Crystal record: HfZrAg (I4mm)

The starting structure is a calculated one from the Open Quantum Materials Database.

Method
The geometry is from r2SCAN (500 eV cutoff) under symmetry constraints. Values from PBEsol follow a separate relaxation.

Computing times, on virtual CPUs of a shared AMD EPYC server
Method | k-points | One run
r2SCAN | 12×12×12 | 70 s on 1 CPU
PBEsol | 12×12×12 | 36 s on 1 CPU
r2SCAN+SOC | 12×12×12 | 2.1 min on 1 CPU
HSE06 | 10×10×10 | 58 s on 6 CPUs
One run is the wall time to compute the 3-atom cell from scratch, at fixed geometry with those k-points, plus any analysis of its bands, orbitals and charges, which differs between methods.

The plasma energy is the unscreened one, from the bands' slopes on the Fermi surface, which was sampled on a fine grid of its own, and not on the k-mesh. It is not the plasmon's energy, which is shifted by transitions between bands. Among metals that have been measured, Drude fits to optical data mostly come within 10% of such values for simple and noble metals. They are up to about 40% lower for transition metals and their compounds, and lower still for strongly correlated ones. The mean over directions is a root mean square. Spin-orbit coupling can matter with Hf: in tests on metals with 5d elements, it lowered the plasma energy by 5% typically and 17% at most. The resistivity is only the part that phonons cause in a perfect, ordered crystal, by the Boltzmann equation with harmonic phonons and no thermal expansion. In tests, half of 74 compounds measured 1.1 to 2 times r2SCAN's value, or 1.2 to 2.1 times PBEsol's, in part from their defects. A quarter measured more, carbides often several times as much, and a few about a third less than was computed. Spin-orbit coupling is left out, and can matter with Hf: in tests with Ta, W, Re, Ir and Pt, leaving it out put the resistivity 4 to 36% low. The mean over directions is the inverse of the mean conductivity, and is near a polycrystal's value.

Structure
The crystal is tetragonal (I4mm). Its primitive cell in fractional coordinates:
a, b, c = 3.234, 3.234, 6.413 Å; α, β, γ = 104.6°, 75.4°, 90°
Zr 0.3286 0.6714 0.3428
Ag 0.6592 0.3408 0.6815
Hf 0.0011 0.9989 0.9978

Properties
Formation energy (eV/atom): r2SCAN gives −0.108, PBEsol gives −0.131
Volume per atom (Å³): r2SCAN gives 20.88, PBEsol gives 20.25
Resistivity from phonons at 300 K (mean over directions), in μΩ cm: r2SCAN gives 20.8, PBEsol gives 20.6
Drude plasma energy (mean over directions), in eV: r2SCAN gives 3.64, PBEsol gives 3.84

It has no band gap in r2SCAN, and the states at the Fermi level are mainly Zr d and Hf d. It has none in HSE06 either.

Stability
At 0 K, r2SCAN finds no imaginary vibration in a supercell of 192 atoms.